Relaxed structures: MnCo2Sn

In MnCo2Sn, one Mn atom in 8 was replaced by Cr or Cu. All runs used one cell of 32 atoms, in which the atoms and the lattice relaxed.

Cr substituting for Mn in MnCo2Sn (Fm-3m), 1 in 8, spin-polarized, relaxed in PBEsol:
{"group": "Fm-3m", "cell": {"a": 11.803}, "sites": [["Co", "32f", 0.1248, 0.1248, 0.1248], ["Co", "32f", 0.125, 0.125, 0.375], ["Cr", "4a", 0, 0, 0], ["Mn", "4b", 0, 0, 0.5], ["Mn", "24d", 0, 0.25, 0.25], ["Sn", "8c", 0.25, 0.25, 0.25], ["Sn", "24e", 0, 0, 0.2498]]}

Cr substituting for Mn in MnCo2Sn (Fm-3m), 1 in 8, spin-polarized, relaxed in r2SCAN:
{"group": "Fm-3m", "cell": {"a": 11.898}, "sites": [["Co", "32f", 0.1245, 0.1245, 0.1245], ["Co", "32f", 0.125, 0.125, 0.375], ["Cr", "4a", 0, 0, 0], ["Mn", "4b", 0, 0, 0.5], ["Mn", "24d", 0, 0.25, 0.25], ["Sn", "8c", 0.25, 0.25, 0.25], ["Sn", "24e", 0, 0, 0.2498]]}

Cu substituting for Mn in MnCo2Sn (Fm-3m), 1 in 8, spin-polarized, relaxed in PBEsol:
{"group": "Fm-3m", "cell": {"a": 11.792}, "sites": [["Co", "32f", 0.1248, 0.1248, 0.3752], ["Co", "32f", 0.1256, 0.1256, 0.1256], ["Cu", "4a", 0, 0, 0], ["Mn", "4b", 0, 0, 0.5], ["Mn", "24d", 0, 0.25, 0.25], ["Sn", "8c", 0.25, 0.25, 0.25], ["Sn", "24e", 0, 0, 0.2493]]}

Cu substituting for Mn in MnCo2Sn (Fm-3m), 1 in 8, spin-polarized, relaxed in r2SCAN:
{"group": "Fm-3m", "cell": {"a": 11.912}, "sites": [["Co", "32f", 0.1233, 0.1233, 0.1233], ["Co", "32f", 0.1251, 0.1251, 0.3749], ["Cu", "4a", 0, 0, 0], ["Mn", "4b", 0, 0, 0.5], ["Mn", "24d", 0, 0.25, 0.25], ["Sn", "8c", 0.25, 0.25, 0.25], ["Sn", "24e", 0, 0, 0.2518]]}
